Computed properties of MoHf2C3 (P3m1)

MoHf2C3 was built from MoSi2C3 (P3m1; itself made from SiC by substitution) by replacing Si by Hf.

Method
r2SCAN: meta-GGA DFT (our DFT code), gave the structure
HSE06: hybrid DFT (our DFT code), relaxed for itself
PBEsol: plane-wave DFT (our DFT code), relaxed for itself
PET-OMat-S: machine-learned potential, relaxed for itself

Computing times, on virtual CPUs of a shared AMD EPYC server
Method | k-points | One run
r2SCAN (our DFT code) | 13×13×5 | 75 s on 1 CPU
r2SCAN (GPAW) | 13×13×5 | not given
PBEsol (our DFT code) | 13×13×5 | 40 s on 1 CPU
MS2 (GPAW) | 13×13×5 | not given
OFR2 (VASP) | 13×13×5 | not given
HSE06 (our DFT code) | 11×11×4 | 48 s on 6 CPUs
PET-OMat-S | n/a | under 1 s on 1 CPU
PBEsol+DMFT (w2dynamics) | 16×16×6 | not given
One run is the wall time to compute the 6-atom cell from scratch, at fixed geometry with those k-points, plus any analysis of its bands, orbitals and charges, which differs between methods. DMFT's k-points and times are for primitive cells, which can have fewer atoms, and one run covers its bands and all the iterations of its loop.

The formation energy's elemental references include diamond-cubic C. HSE06 tends to make a metal's bands too wide and its moments too large, so a GGA is often nearer to measurement. The density of states is a broadened average over interpolated bands, and can be 20% or more from the value at the Fermi level itself.

Structure
The crystal is trigonal (P3m1). Its primitive cell in JSON:
{"lattice_angstrom": [[3.4575, 0.0, 0.0], [-1.7288, 2.9943, 0.0], [0.0, 0.0, 8.5221]], "species": ["C", "C", "C", "Hf", "Hf", "Mo"], "fractional": [[0.0, 0.0, 0.0196], [0.6667, 0.3333, 0.6623], [0.3333, 0.6667, 0.3136], [0.0, 0.0, 0.7561], [0.6667, 0.3333, 0.412], [0.3333, 0.6667, 0.0864]]}

Properties
Property | r2SCAN | HSE06 | PBEsol | PET-OMat-S
Formation energy (eV/atom) | −0.190 | −0.047 | −0.020 | −0.085
Volume per atom (Å³) | 14.70 | 14.62 | 14.43 | 14.82
Bulk modulus (GPa) | n/a | 191 | 189 | 172
Density of states at E_F (states/eV per atom) | 0.61 | 0.47 | 0.62 | n/a
Shear modulus (GPa) | n/a | 52 | 46 | 39
Debye temperature from elasticity (K) | n/a | 327 | 305 | 285

It has no band gap in r2SCAN, and the states at the Fermi level are mainly Mo d and Hf d. It has none in HSE06 either. Dynamical mean-field theory (PBEsol+DMFT in w2dynamics; U = 3.2 eV and J = 0.53 eV on Mo d) describes the paramagnet at 600 K. Such results depend on U and J. The paramagnet is a Fermi liquid. It has a mass enhancement of 1.1 and no large unscreened d moment.

Stability
At 0 K, r2SCAN finds no imaginary vibration at the zone centre.